Hexagonal Ag6MgO4 from first principles

Ag6MgO4 was built from Li6MgO4 (P63mc; itself made from K6MgO4 by substitution) by replacing Li by Ag.

How was it computed?
Structure relaxed by PBE in a DFT program. Also run on that structure: r2SCAN. Relaxed separately: the machine-learned potential MACE-MPA-0.

Computing times, on virtual CPUs of a shared Intel Xeon (Granite Rapids) server
Method | k-points | One run
PBE | 5×5×6 | 4.3 min on 1 CPU
r2SCAN | 5×5×6 | 3.3 min on 4 CPUs
HSE06 | 3×3×3 | 78 s on 12 CPUs
MACE-MPA-0 | n/a | under 1 s on 1 CPU
One run is the wall time to compute the 22-atom cell from scratch, at fixed geometry with those k-points, plus any analysis of its bands, orbitals and charges, which differs between methods.

A machine-learned potential finds that this structure, once disturbed, distorts and gains at least 62 meV per atom. The density of states is a broadened average over interpolated bands, and can be 20% or more from the value at the Fermi level itself. The orbitals' densities at the program's own Fermi level add up to more than the PBE density of states. Two such values in three are over 10% too low, and some by half.

What does the calculation predict?
Property | PBE | MACE-MPA-0 | r2SCAN
Formation energy (eV/atom) | −0.344 | −0.462 | n/a
Volume per atom (Å³) | 14.55 | 14.51 | n/a
Density of states within 0.4 eV of E_F (states/eV per atom) | 0.19 | n/a | 0.14

It has no band gap in PBE, and the states at the Fermi level are mainly O p and Ag d.

What is known of its stability?
At 0 K, MACE-MPA-0 finds it unstable, with imaginary vibration at the zone centre (down to 60i cm⁻¹).

Where are the atoms?
The crystal is hexagonal (P63mc). Its primitive cell in extended XYZ format, in Å:
22
Lattice="7.7051 0 0 -3.8526 6.6728 0 0 0 6.2239" pbc="T T T"
Ag 2.386 3.071 4.994
Ag 0 6.142 1.882
Ag 5.319 3.071 4.994
Ag -1.466 3.602 1.882
Ag 1.466 3.602 1.882
Ag 3.853 0.531 4.994
Ag 0 1.654 0.296
Ag 6.273 0.827 3.407
Ag 1.432 0.827 3.407
Ag 2.42 5.846 0.296
Ag -2.42 5.846 0.296
Ag 3.853 5.019 3.407
O 3.853 2.224 3.259
O 0 4.449 0.147
O 0 2.564 3.66
O 5.485 1.282 0.548
O 2.22 1.282 0.548
O 1.632 5.391 3.66
O -1.632 5.391 3.66
O 3.853 4.109 0.548
Mg 3.853 2.224 1.296
Mg 0 4.449 4.408